Relaxed structures: CoPd

Biaxial strain was applied to CoPd in the (001) plane. Positive strain is tensile. Indices refer to the conventional cell of the ordered crystal (Pmma). On the hexagonal axes of the simpler crystal in which Co and Pd aren't told apart, (001) is of the type {10-10}. The atoms and the rest of the lattice relaxed, so that the only stress is the imposed one.

CoPd (Pmma), spin-polarized, relaxed in LDA (GPAW):
{"group": "Pmma", "cell": {"a": 4.185, "b": 2.619, "c": 4.505}, "sites": [["Co", "2f", 0.25, 0.5, 0.8401], ["Pd", "2e", 0.25, 0, 0.3239]]}

CoPd (Pmma), -3% biaxial strain in the (001) plane, spin-polarized, relaxed in PBEsol (VASP):
{"group": "Pmma", "cell": {"a": 4.096, "b": 2.557, "c": 4.694}, "sites": [["Co", "2f", 0.25, 0.5, 0.85], ["Pd", "2e", 0.25, 0, 0.3278]]}

CoPd (Pmma), -3% biaxial strain in the (001) plane, spin-polarized, relaxed in LDA (GPAW):
{"group": "Pmma", "cell": {"a": 4.058, "b": 2.539, "c": 4.648}, "sites": [["Co", "2f", 0.25, 0.5, 0.849], ["Pd", "2e", 0.25, 0, 0.3271]]}

CoPd (Pmma), -1.5% biaxial strain in the (001) plane, spin-polarized, relaxed in PBEsol (VASP) (doubtful):
{"group": "Pmma", "cell": {"a": 4.159, "b": 2.597, "c": 4.619}, "sites": [["Co", "2f", 0.25, 0.5, 0.8455], ["Pd", "2e", 0.25, 0, 0.3264]]}

CoPd (Pmma), -1.5% biaxial strain in the (001) plane, spin-polarized, relaxed in LDA (GPAW):
{"group": "Pmma", "cell": {"a": 4.121, "b": 2.579, "c": 4.571}, "sites": [["Co", "2f", 0.25, 0.5, 0.8443], ["Pd", "2e", 0.25, 0, 0.3256]]}

CoPd (Pmma), +1.5% biaxial strain in the (001) plane, spin-polarized, relaxed in PBEsol (VASP):
{"group": "Pmma", "cell": {"a": 4.286, "b": 2.676, "c": 4.493}, "sites": [["Co", "2f", 0.25, 0.5, 0.838], ["Pd", "2e", 0.25, 0, 0.3234]]}

CoPd (Pmma), +1.5% biaxial strain in the (001) plane, spin-polarized, relaxed in LDA (GPAW):
{"group": "Pmma", "cell": {"a": 4.246, "b": 2.657, "c": 4.444}, "sites": [["Co", "2f", 0.25, 0.5, 0.8365], ["Pd", "2e", 0.25, 0, 0.3224]]}

CoPd (Pmma), +3% biaxial strain in the (001) plane, spin-polarized, relaxed in PBEsol (VASP):
{"group": "Pmma", "cell": {"a": 4.349, "b": 2.716, "c": 4.437}, "sites": [["Co", "2f", 0.25, 0.5, 0.8348], ["Pd", "2e", 0.25, 0, 0.3218]]}

CoPd (Pmma), +3% biaxial strain in the (001) plane, spin-polarized, relaxed in LDA (GPAW):
{"group": "Pmma", "cell": {"a": 4.309, "b": 2.696, "c": 4.388}, "sites": [["Co", "2f", 0.25, 0.5, 0.8333], ["Pd", "2e", 0.25, 0, 0.3208]]}

CoPd (Pmma), +3% biaxial strain in the (001) plane, other dimensions held, spin-polarized, relaxed in PBEsol (VASP):
{"group": "Pmma", "cell": {"a": 4.349, "b": 2.716, "c": 4.553}, "sites": [["Co", "2f", 0.25, 0.5, 0.839], ["Pd", "2e", 0.25, 0, 0.3235]]}

CoPd (Pmma), +3% biaxial strain in the (001) plane, other dimensions held, spin-polarized, relaxed in LDA (GPAW):
{"group": "Pmma", "cell": {"a": 4.309, "b": 2.696, "c": 4.505}, "sites": [["Co", "2f", 0.25, 0.5, 0.8376], ["Pd", "2e", 0.25, 0, 0.3225]]}
